Relaxed structures: Sc2InAl3N6

In Sc2InAl3N6, every N atom was replaced by As or Sb. Each began in the structure of Sc2InAl3N6, and the atoms and the lattice relaxed within its symmetry.

Sc2InAl3N6 (Pm), relaxed in r2SCAN:
{"group": "Pm", "cell": {"a": 5.275, "b": 3.046, "c": 7.497, "beta": 90.11}, "sites": [["Al", "1a", 0.6674, 0, 0.6739], ["Al", "1a", 0.9952, 0, 0.998], ["Al", "1b", 0.503, 0.5, 0.9921], ["In", "1a", 0.3334, 0, 0.3316], ["N", "1a", 0.3461, 0, 0.8431], ["N", "1a", 0.6704, 0, 0.1461], ["N", "1a", 0.9849, 0, 0.5083], ["N", "1b", 0.1642, 0.5, 0.1394], ["N", "1b", 0.5175, 0.5, 0.5202], ["N", "1b", 0.8209, 0.5, 0.8396], ["Sc", "1b", 0.1669, 0.5, 0.6785], ["Sc", "1b", 0.8302, 0.5, 0.3291]]}

Sc2InAl3As6 (Pm), relaxed in PBEsol:
{"group": "Pm", "cell": {"a": 6.595, "b": 3.771, "c": 9.412, "beta": 90.48}, "sites": [["Al", "1a", 0.0013, 0, 0.9886], ["Al", "1a", 0.6624, 0, 0.6715], ["Al", "1b", 0.5022, 0.5, 0.0037], ["As", "1a", 0.3391, 0, 0.8421], ["As", "1a", 0.6828, 0, 0.1512], ["As", "1a", 0.9876, 0, 0.5085], ["As", "1b", 0.1697, 0.5, 0.1456], ["As", "1b", 0.511, 0.5, 0.514], ["As", "1b", 0.8117, 0.5, 0.8369], ["In", "1a", 0.3337, 0, 0.3331], ["Sc", "1b", 0.1625, 0.5, 0.6735], ["Sc", "1b", 0.8361, 0.5, 0.3313]]}

Sc2InAl3Sb6 (Pm), relaxed in PBEsol:
{"group": "Pm", "cell": {"a": 7.357, "b": 3.974, "c": 10.225, "beta": 96.08}, "sites": [["Al", "1a", 0.0376, 0, 0.9909], ["Al", "1a", 0.7215, 0, 0.6369], ["Al", "1b", 0.5398, 0.5, 0.9776], ["In", "1a", 0.3669, 0, 0.3031], ["Sb", "1a", 0.013, 0, 0.4905], ["Sb", "1a", 0.3324, 0, 0.8555], ["Sb", "1a", 0.687, 0, 0.1511], ["Sb", "1b", 0.0804, 0.5, 0.1858], ["Sb", "1b", 0.4749, 0.5, 0.532], ["Sb", "1b", 0.8275, 0.5, 0.8341], ["Sc", "1b", 0.1427, 0.5, 0.6801], ["Sc", "1b", 0.7762, 0.5, 0.3625]]}
